Relaxed structures: NiMoO4

A uniaxial stress strained NiMoO4 along [100]. Positive strain is tensile. The atoms and the rest of the lattice relaxed, so that the only stress is the imposed one.

NiMoO4 (P2/c), spin-polarized, not the ground state, relaxed in HSEsol:
{"group": "P2/c", "cell": {"a": 4.551, "b": 5.622, "c": 4.81, "beta": 90.84}, "sites": [["Mo", "2f", 0.5, 0.3141, 0.25], ["Ni", "2e", 0, 0.1608, 0.75], ["O", "4g", 0.2424, 0.1225, 0.4053], ["O", "4g", 0.2801, 0.3923, 0.9334]]}

NiMoO4 (P2/c), -2.4% uniaxial strain along [100], spin-polarized, not the ground state, relaxed in HSE06:
{"group": "P2/c", "cell": {"a": 4.493, "b": 5.742, "c": 4.875, "beta": 90.83}, "sites": [["Mo", "2f", 0.5, 0.3162, 0.25], ["Ni", "2e", 0, 0.1606, 0.75], ["O", "4g", 0.2438, 0.1249, 0.4045], ["O", "4g", 0.2781, 0.3927, 0.9358]]}

NiMoO4 (P2/c), -2.4% uniaxial strain along [100], spin-polarized, not the ground state, relaxed in PBEsol:
{"group": "P2/c", "cell": {"a": 4.398, "b": 5.664, "c": 4.881, "beta": 90.75}, "sites": [["Mo", "2f", 0.5, 0.3207, 0.25], ["Ni", "2e", 0, 0.1524, 0.75], ["O", "4g", 0.2377, 0.1204, 0.4105], ["O", "4g", 0.2706, 0.39, 0.928]]}

NiMoO4 (P2/c), -2.4% uniaxial strain along [100], spin-polarized, not the ground state, relaxed in r2SCAN:
{"group": "P2/c", "cell": {"a": 4.461, "b": 5.721, "c": 4.886, "beta": 90.95}, "sites": [["Mo", "2f", 0.5, 0.3164, 0.25], ["Ni", "2e", 0, 0.1568, 0.75], ["O", "4g", 0.2408, 0.1217, 0.4082], ["O", "4g", 0.274, 0.3916, 0.9324]]}

NiMoO4 (P2/c), -1.2% uniaxial strain along [100], spin-polarized, not the ground state, relaxed in HSE06:
{"group": "P2/c", "cell": {"a": 4.549, "b": 5.716, "c": 4.862, "beta": 90.79}, "sites": [["Mo", "2f", 0.5, 0.315, 0.25], ["Ni", "2e", 0, 0.1616, 0.75], ["O", "4g", 0.2439, 0.1245, 0.4042], ["O", "4g", 0.28, 0.3925, 0.9358]]}

NiMoO4 (P2/c), -1.2% uniaxial strain along [100], spin-polarized, not the ground state, relaxed in PBEsol:
{"group": "P2/c", "cell": {"a": 4.453, "b": 5.638, "c": 4.867, "beta": 90.73}, "sites": [["Mo", "2f", 0.5, 0.3193, 0.25], ["Ni", "2e", 0, 0.1533, 0.75], ["O", "4g", 0.2375, 0.1201, 0.4102], ["O", "4g", 0.2726, 0.3898, 0.9281]]}

NiMoO4 (P2/c), -1.2% uniaxial strain along [100], spin-polarized, not the ground state, relaxed in r2SCAN:
{"group": "P2/c", "cell": {"a": 4.516, "b": 5.694, "c": 4.872, "beta": 90.91}, "sites": [["Mo", "2f", 0.5, 0.315, 0.25], ["Ni", "2e", 0, 0.1578, 0.75], ["O", "4g", 0.2408, 0.1213, 0.4079], ["O", "4g", 0.2759, 0.3913, 0.9325]]}

NiMoO4 (P2/c), +1.2% uniaxial strain along [100], spin-polarized, not the ground state, relaxed in HSE06:
{"group": "P2/c", "cell": {"a": 4.659, "b": 5.663, "c": 4.835, "beta": 90.72}, "sites": [["Mo", "2f", 0.5, 0.3127, 0.25], ["Ni", "2e", 0, 0.1636, 0.75], ["O", "4g", 0.2443, 0.1238, 0.4036], ["O", "4g", 0.2839, 0.3919, 0.9355]]}

NiMoO4 (P2/c), +1.2% uniaxial strain along [100], spin-polarized, not the ground state, relaxed in PBEsol:
{"group": "P2/c", "cell": {"a": 4.561, "b": 5.585, "c": 4.839, "beta": 90.68}, "sites": [["Mo", "2f", 0.5, 0.3164, 0.25], ["Ni", "2e", 0, 0.1552, 0.75], ["O", "4g", 0.2373, 0.1195, 0.4096], ["O", "4g", 0.2766, 0.3891, 0.9281]]}

NiMoO4 (P2/c), +1.2% uniaxial strain along [100], spin-polarized, not the ground state, relaxed in r2SCAN:
{"group": "P2/c", "cell": {"a": 4.626, "b": 5.641, "c": 4.845, "beta": 90.85}, "sites": [["Mo", "2f", 0.5, 0.3124, 0.25], ["Ni", "2e", 0, 0.1598, 0.75], ["O", "4g", 0.2409, 0.1207, 0.4073], ["O", "4g", 0.2798, 0.3908, 0.9324]]}

NiMoO4 (P2/c), +2.4% uniaxial strain along [100], spin-polarized, not the ground state, relaxed in HSE06:
{"group": "P2/c", "cell": {"a": 4.714, "b": 5.637, "c": 4.822, "beta": 90.69}, "sites": [["Mo", "2f", 0.5, 0.3115, 0.25], ["Ni", "2e", 0, 0.1645, 0.75], ["O", "4g", 0.2446, 0.1235, 0.4033], ["O", "4g", 0.2858, 0.3916, 0.9353]]}

NiMoO4 (P2/c), +2.4% uniaxial strain along [100], spin-polarized, not the ground state, relaxed in PBEsol:
{"group": "P2/c", "cell": {"a": 4.615, "b": 5.559, "c": 4.826, "beta": 90.66}, "sites": [["Mo", "2f", 0.5, 0.315, 0.25], ["Ni", "2e", 0, 0.1561, 0.75], ["O", "4g", 0.2372, 0.1192, 0.4094], ["O", "4g", 0.2787, 0.3888, 0.9281]]}

NiMoO4 (P2/c), +2.4% uniaxial strain along [100], spin-polarized, not the ground state, relaxed in r2SCAN:
{"group": "P2/c", "cell": {"a": 4.68, "b": 5.615, "c": 4.832, "beta": 90.83}, "sites": [["Mo", "2f", 0.5, 0.3111, 0.25], ["Ni", "2e", 0, 0.1607, 0.75], ["O", "4g", 0.241, 0.1204, 0.407], ["O", "4g", 0.2817, 0.3905, 0.9323]]}

NiMoO4 (P2/c), +2.4% uniaxial strain along [100], spin-polarized, not the ground state, relaxed in HSEsol:
{"group": "P2/c", "cell": {"a": 4.659, "b": 5.569, "c": 4.784, "beta": 90.79}, "sites": [["Mo", "2f", 0.5, 0.3116, 0.25], ["Ni", "2e", 0, 0.1626, 0.75], ["O", "4g", 0.2427, 0.1217, 0.4048], ["O", "4g", 0.284, 0.3918, 0.9331]]}

NiMoO4 (P2/c), +2.4% uniaxial strain along [100], other dimensions held, spin-polarized, not the ground state, relaxed in HSE06:
{"group": "P2/c", "cell": {"a": 4.715, "b": 5.688, "c": 4.849, "beta": 90.78}, "sites": [["Mo", "2f", 0.5, 0.3121, 0.25], ["Ni", "2e", 0, 0.1643, 0.75], ["O", "4g", 0.2451, 0.125, 0.4025], ["O", "4g", 0.2862, 0.3913, 0.936]]}

NiMoO4 (P2/c), +2.4% uniaxial strain along [100], other dimensions held, spin-polarized, not the ground state, relaxed in PBEsol:
{"group": "P2/c", "cell": {"a": 4.615, "b": 5.611, "c": 4.853, "beta": 90.71}, "sites": [["Mo", "2f", 0.5, 0.3155, 0.25], ["Ni", "2e", 0, 0.1554, 0.75], ["O", "4g", 0.2377, 0.1207, 0.4084], ["O", "4g", 0.2795, 0.3885, 0.9288]]}

NiMoO4 (P2/c), +2.4% uniaxial strain along [100], other dimensions held, spin-polarized, not the ground state, relaxed in r2SCAN:
{"group": "P2/c", "cell": {"a": 4.681, "b": 5.667, "c": 4.858, "beta": 90.9}, "sites": [["Mo", "2f", 0.5, 0.3117, 0.25], ["Ni", "2e", 0, 0.1602, 0.75], ["O", "4g", 0.2415, 0.1218, 0.4061], ["O", "4g", 0.2823, 0.3902, 0.933]]}
